Relaxed structures: Pt2PdAu9

In Pt2PdAu9, one Au atom in 18 (site 2 of 4) was replaced by Cu or Zn. All runs used one cell of 24 atoms, in which the atoms and the lattice relaxed.

Pt2PdAu9 (P4/mmm), relaxed in r2SCAN:
{"group": "P4/mmm", "cell": {"a": 4.068, "c": 12.233}, "sites": [["Au", "1c", 0.5, 0.5, 0], ["Au", "2e", 0, 0.5, 0.5], ["Au", "2h", 0.5, 0.5, 0.3327], ["Au", "4i", 0, 0.5, 0.1661], ["Pd", "1a", 0, 0, 0], ["Pt", "2g", 0, 0, 0.3336]]}

Pt2PdAu9 (P4/mmm), relaxed in PBEsol:
{"group": "P4/mmm", "cell": {"a": 4.034, "c": 12.097}, "sites": [["Au", "1c", 0.5, 0.5, 0], ["Au", "2e", 0, 0.5, 0.5], ["Au", "2h", 0.5, 0.5, 0.3326], ["Au", "4i", 0, 0.5, 0.1658], ["Pd", "1a", 0, 0, 0], ["Pt", "2g", 0, 0, 0.3333]]}

Pt2PdAu9 (P4/mmm), relaxed in HSE06:
{"group": "P4/mmm", "cell": {"a": 4.072, "c": 12.217}, "sites": [["Au", "1c", 0.5, 0.5, 0], ["Au", "2e", 0, 0.5, 0.5], ["Au", "2h", 0.5, 0.5, 0.3329], ["Au", "4i", 0, 0.5, 0.1664], ["Pd", "1a", 0, 0, 0], ["Pt", "2g", 0, 0, 0.3336]]}

Cu substituting for Au (site 2 of 4) in Pt2PdAu9 (P4/mmm), 1 in 18, relaxed in r2SCAN:
{"group": "Fmmm", "cell": {"a": 8.087, "b": 8.15, "c": 24.262}, "sites": [["Au", "4a", 0, 0, 0], ["Au", "8c", 0, 0.25, 0.25], ["Au", "8e", 0.25, 0.25, 0], ["Au", "8i", 0, 0, 0.1657], ["Au", "8i", 0, 0, 0.3334], ["Au", "16j", 0.25, 0.25, 0.1658], ["Au", "16m", 0, 0.2458, 0.4184], ["Cu", "4b", 0, 0, 0.5], ["Pd", "8d", 0.25, 0, 0.25], ["Pt", "16n", 0.2464, 0, 0.419]]}

Cu substituting for Au (site 2 of 4) in Pt2PdAu9 (P4/mmm), 1 in 18, relaxed in PBEsol:
{"group": "Fmmm", "cell": {"a": 8.031, "b": 8.067, "c": 24.02}, "sites": [["Au", "4a", 0, 0, 0], ["Au", "8c", 0, 0.25, 0.25], ["Au", "8e", 0.25, 0.25, 0], ["Au", "8i", 0, 0, 0.1658], ["Au", "8i", 0, 0, 0.3333], ["Au", "16j", 0.25, 0.25, 0.166], ["Au", "16m", 0, 0.2461, 0.4183], ["Cu", "4b", 0, 0, 0.5], ["Pd", "8d", 0.25, 0, 0.25], ["Pt", "16n", 0.2468, 0, 0.4187]]}

Cu substituting for Au (site 2 of 4) in Pt2PdAu9 (P4/mmm), 1 in 18, relaxed in HSE06:
{"group": "Fmmm", "cell": {"a": 8.076, "b": 8.174, "c": 24.265}, "sites": [["Au", "4a", 0, 0, 0], ["Au", "8c", 0, 0.25, 0.25], ["Au", "8e", 0.25, 0.25, 0], ["Au", "8i", 0, 0, 0.1658], ["Au", "8i", 0, 0, 0.3336], ["Au", "16j", 0.25, 0.25, 0.1657], ["Au", "16m", 0, 0.2466, 0.4183], ["Cu", "4b", 0, 0, 0.5], ["Pd", "8d", 0.25, 0, 0.25], ["Pt", "16n", 0.247, 0, 0.4187]]}

Zn substituting for Au (site 2 of 4) in Pt2PdAu9 (P4/mmm), 1 in 18, relaxed in r2SCAN:
{"group": "Fmmm", "cell": {"a": 7.954, "b": 8.313, "c": 24.293}, "sites": [["Au", "4a", 0, 0, 0], ["Au", "8c", 0, 0.25, 0.25], ["Au", "8e", 0.25, 0.25, 0], ["Au", "8i", 0, 0, 0.1659], ["Au", "8i", 0, 0, 0.3336], ["Au", "16j", 0.25, 0.25, 0.1661], ["Au", "16m", 0, 0.2475, 0.0827], ["Pd", "8d", 0.25, 0, 0.25], ["Pt", "16n", 0.24, 0, 0.4202], ["Zn", "4b", 0, 0, 0.5]]}

Zn substituting for Au (site 2 of 4) in Pt2PdAu9 (P4/mmm), 1 in 18, relaxed in PBEsol:
{"group": "Fmmm", "cell": {"a": 7.916, "b": 8.207, "c": 24.071}, "sites": [["Au", "4a", 0, 0, 0], ["Au", "8c", 0, 0.25, 0.25], ["Au", "8e", 0.25, 0.25, 0], ["Au", "8i", 0, 0, 0.1662], ["Au", "8i", 0, 0, 0.3334], ["Au", "16j", 0.25, 0.25, 0.1663], ["Au", "16m", 0, 0.2485, 0.0827], ["Pd", "8d", 0.25, 0, 0.25], ["Pt", "16n", 0.2422, 0, 0.4195], ["Zn", "4b", 0, 0, 0.5]]}

Zn substituting for Au (site 2 of 4) in Pt2PdAu9 (P4/mmm), 1 in 18, relaxed in HSE06:
{"group": "Fmmm", "cell": {"a": 7.967, "b": 8.313, "c": 24.287}, "sites": [["Au", "4a", 0, 0, 0], ["Au", "8c", 0, 0.25, 0.25], ["Au", "8e", 0.25, 0.25, 0], ["Au", "8i", 0, 0, 0.1659], ["Au", "8i", 0, 0, 0.3337], ["Au", "16j", 0.25, 0.25, 0.166], ["Au", "16m", 0, 0.248, 0.0827], ["Pd", "8d", 0.25, 0, 0.25], ["Pt", "16n", 0.2413, 0, 0.42], ["Zn", "4b", 0, 0, 0.5]]}
